Relaxed structures: Cd2SnZnO4

In Cd2SnZnO4 at 6 GPa, every Sn atom was replaced by Ge or Pb. Each began in the structure of Cd2SnZnO4, and the atoms and the lattice relaxed at 6 GPa within its symmetry.

Cd2SnZnO4 (Amm2), at 6 GPa, relaxed in PBE+D3(BJ) (VASP):
{"group": "Amm2", "cell": {"a": 4.338, "b": 6.92, "c": 6.962}, "sites": [["Cd", "4e", 0.5, 0.2404, 0.9044], ["O", "2b", 0.5, 0, 0.1354], ["O", "2b", 0.5, 0, 0.653], ["O", "4d", 0, 0.2259, 0.8008], ["Sn", "2a", 0, 0, 0.6054], ["Zn", "2a", 0, 0, 0.1956]]}

Cd2SnZnO4 (Amm2), at 6 GPa, relaxed in LDA (SIESTA) (doubtful: it relaxed to a cell whose proportions differ from the given one's by over 8%):
{"group": "Amm2", "cell": {"a": 4.528, "b": 6.553, "c": 6.653}, "sites": [["Cd", "4e", 0.5, 0.2488, 0.8915], ["O", "2b", 0.5, 0, 0.1335], ["O", "2b", 0.5, 0, 0.6382], ["O", "4d", 0, 0.2479, 0.8347], ["Sn", "2a", 0, 0, 0.6208], ["Zn", "2a", 0, 0, 0.1551]]}

Cd2GeZnO4 (Amm2), at 6 GPa, relaxed in PBE+D3(BJ) (VASP):
{"group": "Amm2", "cell": {"a": 4.19, "b": 6.942, "c": 6.691}, "sites": [["Cd", "4e", 0.5, 0.2355, 0.9099], ["Ge", "2a", 0, 0, 0.6093], ["O", "2b", 0.5, 0, 0.1468], ["O", "2b", 0.5, 0, 0.6298], ["O", "4d", 0, 0.2059, 0.7857], ["Zn", "2a", 0, 0, 0.223]]}

Cd2GeZnO4 (Amm2), at 6 GPa, relaxed in LDA (SIESTA):
{"group": "Amm2", "cell": {"a": 4.207, "b": 6.703, "c": 6.547}, "sites": [["Cd", "4e", 0.5, 0.2402, 0.9069], ["Ge", "2a", 0, 0, 0.6078], ["O", "2b", 0.5, 0, 0.1481], ["O", "2b", 0.5, 0, 0.6368], ["O", "4d", 0, 0.2113, 0.7952], ["Zn", "2a", 0, 0, 0.2032]]}

Cd2PbZnO4 (Amm2), at 6 GPa, relaxed in PBE+D3(BJ) (VASP):
{"group": "Amm2", "cell": {"a": 4.669, "b": 6.967, "c": 6.548}, "sites": [["Cd", "4e", 0.5, 0.2474, 0.3744], ["O", "2b", 0.5, 0, 0.1106], ["O", "2b", 0.5, 0, 0.6181], ["O", "4d", 0, 0.2108, 0.3603], ["Pb", "2a", 0, 0, 0.6502], ["Zn", "2a", 0, 0, 0.1519]]}

Cd2PbZnO4 (Amm2), at 6 GPa, relaxed in LDA (SIESTA):
{"group": "Amm2", "cell": {"a": 4.594, "b": 6.914, "c": 6.367}, "sites": [["Cd", "4e", 0.5, 0.245, 0.3732], ["O", "2b", 0.5, 0, 0.1076], ["O", "2b", 0.5, 0, 0.6168], ["O", "4d", 0, 0.2057, 0.362], ["Pb", "2a", 0, 0, 0.6577], ["Zn", "2a", 0, 0, 0.1476]]}
